Trigonal VSi7C8 from first principles

VSi7C8 was built from MoSi7C8 (P3m1; itself made from SiC by substitution) by replacing Mo by V.

How was it computed?
r2SCAN: meta-GGA DFT (VASP), gave the structure
PBEsol: plane-wave DFT (GPAW), relaxed for itself
PET-OMat-S: machine-learned potential, relaxed for itself

Computing times, on virtual CPUs of a shared Intel Xeon server
Method | k-points | One run
r2SCAN (VASP) | 13×13×2 | not given
r2SCAN (GPAW) | 13×13×2 | 4.1 min on 8 CPUs
PBEsol (GPAW) | 13×13×2 | 3 min on 8 CPUs
PET-OMat-S | n/a | under 1 s on 1 CPU
PBEsol+DMFT (w2dynamics) | 14×14×2 | not given
One run is the wall time to compute the 16-atom cell from scratch, at fixed geometry with those k-points, plus any analysis of its bands, orbitals and charges, which differs between methods. DMFT's k-points and times are for primitive cells, which can have fewer atoms, and one run covers its bands and all the iterations of its loop.

r2SCAN tends to overstate a metal's moments. The formation energy's elemental references include diamond-cubic C. The spins were started parallel, and another order may lie lower.

What does the calculation predict?
Property | r2SCAN | PBEsol | PET-OMat-S
Formation energy (eV/atom) | −0.279 | −0.153 | −0.179
Spin moment per atom (μB) | 0.05 | 0.03 | n/a
Volume per atom (Å³) | 10.49 | 10.51 | 10.63
Bulk modulus (GPa) | n/a | n/a | 206

It has no band gap in r2SCAN, and the states at the Fermi level are mainly V d. Dynamical mean-field theory (PBEsol+DMFT in w2dynamics; U = 4.9 eV and J = 0.64 eV on V d) describes the paramagnet at 600 K. Such results depend on U and J. The paramagnet is a Fermi liquid. It has a mass enhancement of 1.2 and no large unscreened d moment.

What is known of its stability?
At 0 K, PET-OMat-S finds no imaginary vibration in a supercell of 64 atoms.

Where are the atoms?
Trigonal, P3m1 (No. 156), with a = 3.083 Å, c = 20.386 Å
C 1a (0, 0, 0.3431), 1b (1/3, 2/3, 0.2193), 1b (1/3, 2/3, 0.8500), 1c (2/3, 1/3, 0.5897), 1a (0, 0, 0.9728), 1c (2/3, 1/3, 0.0961), 1a (0, 0, 0.7129), 1b (1/3, 2/3, 0.4663)
Si 1a (0, 0, 0.8796), 1a (0, 0, 0.6204), 1c (2/3, 1/3, 0.0033), 1b (1/3, 2/3, 0.3736), 1a (0, 0, 0.2501), 1c (2/3, 1/3, 0.4969), 1b (1/3, 2/3, 0.1266)
V 1b (1/3, 2/3, 0.7514)